Magnetic moments of GdPtGe3 (Cmmm)

The starting structure is that of TmNiGe3 (Cmmm), with Tm replaced by Gd, and Ni replaced by Pt.

VASP relaxed the atoms and the lattice in PBE+U, with PBE PAW potentials (Ge_d, Gd, Pt), a 520 eV cutoff, Gaussian smearing of 0.1 eV, U = 6 eV on Gd f and 6×6×1 k-points along the computed cell's own vectors. The spins are collinear and spin–orbit coupling is left out, so no moment has an orbital part. An atom's moment is the part within a sphere round it, so the atoms' moments needn't add up to the cell's. In a test, a search of spin orders like the one below ended with antiparallel spins for three in four known antiferromagnets, and with parallel ones for seven in eight ferromagnets.

Computing times, on virtual CPUs of a shared server
Method | k-points | Work | Runs | Total CPU time
PBE+U (VASP) | 6×6×1 | 1 cell of 20 atoms, relaxed | 9 | 33 h
A total includes any relaxation, mostly from another method's geometry, and further runs for band edges, spin states, other properties or references, whose cells and meshes can differ.

A machine-learned potential finds that the relaxed structure, once disturbed, distorts and gains about 20 meV per atom or more. The PBE+U formation energy is against the pure elements, each relaxed by the same method, and has no fitted corrections. In a test on known compounds, such values lay typically 0.05 eV per atom from measured enthalpies, and over 0.18 in one case of ten. It doesn't show whether the crystal is stable against other compounds.

The crystal is orthorhombic (Cmmm). Its 20-atom cell in JSON:
{"lattice_angstrom": [[0.0, 0.0, -4.2321], [-4.2939, 0.0, 0.0], [0.0, 22.5626, 0.0]], "species": ["Ge", "Ge", "Ge", "Ge", "Ge", "Ge", "Ge", "Ge", "Ge", "Ge", "Ge", "Ge", "Gd", "Gd", "Gd", "Gd", "Pt", "Pt", "Pt", "Pt"], "fractional": [[0.0, 0.0, 0.7217], [0.0, 0.5, 0.7783], [0.5, 0.0, 0.5552], [0.5, 0.5, 0.9448], [0.0, 0.0, 0.9444], [0.0, 0.5, 0.5556], [0.0, 0.5, 0.2217], [0.0, 0.0, 0.2783], [0.5, 0.5, 0.0552], [0.5, 0.0, 0.4448], [0.0, 0.5, 0.4444], [0.0, 0.0, 0.0556], [0.5, 0.0, 0.8306], [0.5, 0.5, 0.6694], [0.5, 0.5, 0.3306], [0.5, 0.0, 0.1694], [0.0, 0.0, 0.6142], [0.0, 0.5, 0.8858], [0.0, 0.5, 0.1142], [0.0, 0.0, 0.3858]]}

Spin moments in μB, in the same order of atoms:
PBE+U: −0.02 −0.02 −0.01 −0.01 0.00 0.00 0.02 0.02 0.01 0.01 0.00 0.00 6.92 6.92 −6.92 −6.92 −0.02 −0.02 0.02 0.02

Property | Method and value
Net spin moment of the 20-atom cell | PBE+U gives 0.00 μB
Formation energy | PBE+U gives −0.612 eV/atom
Volume | PBE+U gives 20.50 Å³ per atom

In PBE+U the state given has antiparallel spins that cancel, and no gap or one of under 0.1 eV. Its spins started with sizes of 7 μB on Gd. The cell was doubled to hold this order. The crystal was first relaxed from a start with parallel spins, and two other patterns of signs were then tried at that geometry. The lower lay 2 meV per atom of Gd below the first state, so it was relaxed in its turn and is the one given. The first had parallel spins, with a net moment of 28.66 μB for this cell. So small a difference leaves the true order open. The relaxation kept the symmetry of the atoms and their starting spins. Any distortions of under 0.02 Å were then averaged out.